Relaxed structures: CrAs

The outermost plane of As on both faces of a (010) film of CrAs was replaced by P or Sb. The film has 16 atoms in its cell. They relaxed, at the in-plane lattice that an earlier step gave it.

A (010) film of CrAs, about 7 Å thick, spin-polarized, relaxed in PBE (Quantum ESPRESSO):
16
Lattice="6.276 0 0 0 5.6688 0 0 0 18.3692" pbc="T T F"
As 3.525 1.418 6.262
As 5.889 4.252 6.262
Cr 1.57 0 6.789
Cr 1.568 2.834 6.789
Cr 4.707 0 8.004
Cr 4.707 2.835 8.004
As 0.486 1.417 8.444
As 2.652 4.251 8.444
As 3.624 1.418 9.925
As 5.79 4.252 9.925
Cr 1.569 0 10.365
Cr 1.569 2.834 10.365
Cr 4.706 0 11.58
Cr 4.708 2.834 11.58
As 0.387 1.416 12.107
As 2.751 4.251 12.107

A (010) film of CrAs, about 7 Å thick, with P for the outermost As, spin-polarized, relaxed in PBE (Quantum ESPRESSO):
16
Lattice="6.276 0 0 0 5.6688 0 0 0 18.8182" pbc="T T F"
P 3.429 1.417 6.733
P 5.985 4.252 6.733
Cr 1.569 0 7.032
Cr 1.569 2.834 7.032
Cr 4.707 0 8.168
Cr 4.707 2.834 8.168
As 0.474 1.417 8.68
As 2.664 4.252 8.68
As 3.612 1.417 10.139
As 5.802 4.252 10.139
Cr 1.569 0 10.65
Cr 1.569 2.834 10.65
Cr 4.707 0 11.786
Cr 4.707 2.834 11.786
P 0.291 1.417 12.085
P 2.847 4.252 12.085

A (010) film of CrAs, about 7 Å thick, with Sb for the outermost As, spin-polarized, relaxed in PBE (Quantum ESPRESSO):
16
Lattice="6.276 0 0 0 5.6688 0 0 0 18.8182" pbc="T T F"
Sb 3.698 1.417 6.185
Sb 5.716 4.252 6.185
Cr 1.569 0 6.97
Cr 1.569 2.834 6.97
Cr 4.707 0 8.348
Cr 4.707 2.834 8.348
As 0.489 1.417 8.638
As 2.649 4.252 8.638
As 3.627 1.417 10.18
As 5.787 4.252 10.18
Cr 1.569 0 10.47
Cr 1.569 2.834 10.47
Cr 4.707 0 11.849
Cr 4.707 2.834 11.849
Sb 0.56 1.417 12.633
Sb 2.578 4.252 12.633
